Relaxed structures: In2Ga2PSb3

In In2Ga2PSb3, every Ga atom was replaced by B or Al. Each began in the structure of In2Ga2PSb3, and the atoms and the lattice relaxed within its symmetry.

In2Ga2PSb3 (P3m1), relaxed in optB88-vdW (VASP):
{"group": "P3m1", "cell": {"a": 4.403, "c": 14.533}, "sites": [["Ga", "1b", "1/3", "2/3", 0.516], ["Ga", "1b", "1/3", "2/3", 0.9938], ["In", "1c", "2/3", "1/3", 0.2583], ["In", "1c", "2/3", "1/3", 0.7346], ["P", "1b", "1/3", "2/3", 0.6818], ["Sb", "1b", "1/3", "2/3", 0.1788], ["Sb", "1c", "2/3", "1/3", 0.4539], ["Sb", "1c", "2/3", "1/3", 0.9328]]}

In2Ga2PSb3 (P3m1), relaxed in r2SCANh (VASP):
{"group": "P3m1", "cell": {"a": 4.34, "c": 14.342}, "sites": [["Ga", "1b", "1/3", "2/3", 0.5148], ["Ga", "1b", "1/3", "2/3", 0.9953], ["In", "1c", "2/3", "1/3", 0.2562], ["In", "1c", "2/3", "1/3", 0.7367], ["P", "1b", "1/3", "2/3", 0.6809], ["Sb", "1b", "1/3", "2/3", 0.1794], ["Sb", "1c", "2/3", "1/3", 0.4523], ["Sb", "1c", "2/3", "1/3", 0.9341]]}

In2Ga2PSb3 (P3m1), relaxed in HSE06 (our DFT code):
{"group": "P3m1", "cell": {"a": 4.357, "c": 14.38}, "sites": [["Ga", "1b", "1/3", "2/3", 0.5154], ["Ga", "1b", "1/3", "2/3", 0.9947], ["In", "1c", "2/3", "1/3", 0.2568], ["In", "1c", "2/3", "1/3", 0.7357], ["P", "1b", "1/3", "2/3", 0.6816], ["Sb", "1b", "1/3", "2/3", 0.1794], ["Sb", "1c", "2/3", "1/3", 0.4528], ["Sb", "1c", "2/3", "1/3", 0.9335]]}

In2B2PSb3 (P3m1), relaxed in r2SCAN (our DFT code):
{"group": "P3m1", "cell": {"a": 3.986, "c": 13.822}, "sites": [["B", "1b", "1/3", "2/3", 0.5199], ["B", "1b", "1/3", "2/3", 0.9941], ["In", "1c", "2/3", "1/3", 0.2643], ["In", "1c", "2/3", "1/3", 0.7385], ["P", "1b", "1/3", "2/3", 0.6636], ["Sb", "1b", "1/3", "2/3", 0.1595], ["Sb", "1c", "2/3", "1/3", 0.4664], ["Sb", "1c", "2/3", "1/3", 0.9435]]}

In2B2PSb3 (P3m1), relaxed in PBEsol (our DFT code):
{"group": "P3m1", "cell": {"a": 3.947, "c": 13.774}, "sites": [["B", "1b", "1/3", "2/3", 0.5196], ["B", "1b", "1/3", "2/3", 0.9935], ["In", "1c", "2/3", "1/3", 0.2653], ["In", "1c", "2/3", "1/3", 0.739], ["P", "1b", "1/3", "2/3", 0.6631], ["Sb", "1b", "1/3", "2/3", 0.1585], ["Sb", "1c", "2/3", "1/3", 0.4673], ["Sb", "1c", "2/3", "1/3", 0.9435]]}

In2B2PSb3 (P3m1), relaxed in optB88-vdW (VASP):
{"group": "P3m1", "cell": {"a": 4.011, "c": 13.955}, "sites": [["B", "1b", "1/3", "2/3", 0.5206], ["B", "1b", "1/3", "2/3", 0.9936], ["In", "1c", "2/3", "1/3", 0.2649], ["In", "1c", "2/3", "1/3", 0.7384], ["P", "1b", "1/3", "2/3", 0.6629], ["Sb", "1b", "1/3", "2/3", 0.159], ["Sb", "1c", "2/3", "1/3", 0.4672], ["Sb", "1c", "2/3", "1/3", 0.9431]]}

In2B2PSb3 (P3m1), relaxed in rMS-RPBEl (VASP):
{"group": "P3m1", "cell": {"a": 3.997, "c": 13.879}, "sites": [["B", "1b", "1/3", "2/3", 0.5199], ["B", "1b", "1/3", "2/3", 0.9935], ["In", "1c", "2/3", "1/3", 0.2644], ["In", "1c", "2/3", "1/3", 0.7387], ["P", "1b", "1/3", "2/3", 0.6633], ["Sb", "1b", "1/3", "2/3", 0.1593], ["Sb", "1c", "2/3", "1/3", 0.4669], ["Sb", "1c", "2/3", "1/3", 0.9437]]}

In2B2PSb3 (P3m1), relaxed in HSE06 (our DFT code):
{"group": "P3m1", "cell": {"a": 3.974, "c": 13.759}, "sites": [["B", "1b", "1/3", "2/3", 0.5193], ["B", "1b", "1/3", "2/3", 0.9944], ["In", "1c", "2/3", "1/3", 0.2636], ["In", "1c", "2/3", "1/3", 0.7386], ["P", "1b", "1/3", "2/3", 0.6637], ["Sb", "1b", "1/3", "2/3", 0.1599], ["Sb", "1c", "2/3", "1/3", 0.4663], ["Sb", "1c", "2/3", "1/3", 0.9441]]}

In2Al2PSb3 (P3m1), relaxed in r2SCAN (our DFT code):
{"group": "P3m1", "cell": {"a": 4.373, "c": 14.404}, "sites": [["Al", "1b", "1/3", "2/3", 0.5158], ["Al", "1b", "1/3", "2/3", 0.9943], ["In", "1c", "2/3", "1/3", 0.2572], ["In", "1c", "2/3", "1/3", 0.7356], ["P", "1b", "1/3", "2/3", 0.6812], ["Sb", "1b", "1/3", "2/3", 0.1796], ["Sb", "1c", "2/3", "1/3", 0.453], ["Sb", "1c", "2/3", "1/3", 0.9331]]}

In2Al2PSb3 (P3m1), relaxed in optB88-vdW (VASP):
{"group": "P3m1", "cell": {"a": 4.405, "c": 14.528}, "sites": [["Al", "1b", "1/3", "2/3", 0.5161], ["Al", "1b", "1/3", "2/3", 0.9941], ["In", "1c", "2/3", "1/3", 0.2578], ["In", "1c", "2/3", "1/3", 0.7355], ["P", "1b", "1/3", "2/3", 0.6808], ["Sb", "1b", "1/3", "2/3", 0.1793], ["Sb", "1c", "2/3", "1/3", 0.4534], ["Sb", "1c", "2/3", "1/3", 0.933]]}

In2Al2PSb3 (P3m1), relaxed in rMS-RPBEl (VASP):
{"group": "P3m1", "cell": {"a": 4.406, "c": 14.474}, "sites": [["Al", "1b", "1/3", "2/3", 0.5157], ["Al", "1b", "1/3", "2/3", 0.9944], ["In", "1c", "2/3", "1/3", 0.257], ["In", "1c", "2/3", "1/3", 0.7355], ["P", "1b", "1/3", "2/3", 0.6812], ["Sb", "1b", "1/3", "2/3", 0.1804], ["Sb", "1c", "2/3", "1/3", 0.4526], ["Sb", "1c", "2/3", "1/3", 0.933]]}

In2Al2PSb3 (P3m1), relaxed in r2SCANh (VASP):
{"group": "P3m1", "cell": {"a": 4.36, "c": 14.366}, "sites": [["Al", "1b", "1/3", "2/3", 0.5156], ["Al", "1b", "1/3", "2/3", 0.9947], ["In", "1c", "2/3", "1/3", 0.2569], ["In", "1c", "2/3", "1/3", 0.736], ["P", "1b", "1/3", "2/3", 0.6811], ["Sb", "1b", "1/3", "2/3", 0.1799], ["Sb", "1c", "2/3", "1/3", 0.4526], ["Sb", "1c", "2/3", "1/3", 0.9331]]}

In2Al2PSb3 (P3m1), relaxed in HSE06 (our DFT code):
{"group": "P3m1", "cell": {"a": 4.368, "c": 14.375}, "sites": [["Al", "1b", "1/3", "2/3", 0.5157], ["Al", "1b", "1/3", "2/3", 0.9944], ["In", "1c", "2/3", "1/3", 0.257], ["In", "1c", "2/3", "1/3", 0.7356], ["P", "1b", "1/3", "2/3", 0.6814], ["Sb", "1b", "1/3", "2/3", 0.1798], ["Sb", "1c", "2/3", "1/3", 0.4529], ["Sb", "1c", "2/3", "1/3", 0.9331]]}

In2Al2PSb3 (P3m1), held on the lattice of In2Ga2PSb3, relaxed in r2SCAN (our DFT code):
{"group": "P3m1", "cell": {"a": 4.357, "c": 14.398}, "sites": [["Al", "1b", "1/3", "2/3", 0.5161], ["Al", "1b", "1/3", "2/3", 0.9942], ["In", "1c", "2/3", "1/3", 0.2577], ["In", "1c", "2/3", "1/3", 0.7355], ["P", "1b", "1/3", "2/3", 0.6812], ["Sb", "1b", "1/3", "2/3", 0.1793], ["Sb", "1c", "2/3", "1/3", 0.453], ["Sb", "1c", "2/3", "1/3", 0.9328]]}

In2Al2PSb3 (P3m1), held on the lattice of In2Ga2PSb3, relaxed in optB88-vdW (VASP):
{"group": "P3m1", "cell": {"a": 4.403, "c": 14.532}, "sites": [["Al", "1b", "1/3", "2/3", 0.5163], ["Al", "1b", "1/3", "2/3", 0.9939], ["In", "1c", "2/3", "1/3", 0.2581], ["In", "1c", "2/3", "1/3", 0.7352], ["P", "1b", "1/3", "2/3", 0.6809], ["Sb", "1b", "1/3", "2/3", 0.1791], ["Sb", "1c", "2/3", "1/3", 0.4536], ["Sb", "1c", "2/3", "1/3", 0.9328]]}

In2Al2PSb3 (P3m1), held on the lattice of In2Ga2PSb3, relaxed in rMS-RPBEl (VASP):
{"group": "P3m1", "cell": {"a": 4.395, "c": 14.458}, "sites": [["Al", "1b", "1/3", "2/3", 0.516], ["Al", "1b", "1/3", "2/3", 0.9942], ["In", "1c", "2/3", "1/3", 0.2574], ["In", "1c", "2/3", "1/3", 0.7353], ["P", "1b", "1/3", "2/3", 0.6814], ["Sb", "1b", "1/3", "2/3", 0.1801], ["Sb", "1c", "2/3", "1/3", 0.4527], ["Sb", "1c", "2/3", "1/3", 0.9327]]}

In2Al2PSb3 (P3m1), held on the lattice of In2Ga2PSb3, relaxed in HSE06 (our DFT code):
{"group": "P3m1", "cell": {"a": 4.357, "c": 14.379}, "sites": [["Al", "1b", "1/3", "2/3", 0.5157], ["Al", "1b", "1/3", "2/3", 0.9945], ["In", "1c", "2/3", "1/3", 0.2571], ["In", "1c", "2/3", "1/3", 0.7357], ["P", "1b", "1/3", "2/3", 0.6813], ["Sb", "1b", "1/3", "2/3", 0.1796], ["Sb", "1c", "2/3", "1/3", 0.4528], ["Sb", "1c", "2/3", "1/3", 0.933]]}
